Relaxed structures: Cd2HgS3

In Cd2HgS3, a fraction x of the S atoms was replaced by Se. Every composition used one cell of 12 atoms with 6 of these sites, and the atoms and the lattice relaxed.

Cd2HgSe3 (P3m1), relaxed in PBEsol:
{"group": "P3m1", "cell": {"a": 4.315, "c": 21.122}, "sites": [["Cd", "1a", 0, 0, 0.0004], ["Cd", "1b", "1/3", "2/3", 0.1661], ["Cd", "1c", "2/3", "1/3", 0.3317], ["Cd", "1c", "2/3", "1/3", 0.8345], ["Hg", "1a", 0, 0, 0.4992], ["Hg", "1b", "1/3", "2/3", 0.6678], ["Se", "1a", 0, 0, 0.1252], ["Se", "1a", 0, 0, 0.6247], ["Se", "1b", "1/3", "2/3", 0.291], ["Se", "1b", "1/3", "2/3", 0.7934], ["Se", "1c", "2/3", "1/3", 0.4567], ["Se", "1c", "2/3", "1/3", 0.9593]]}
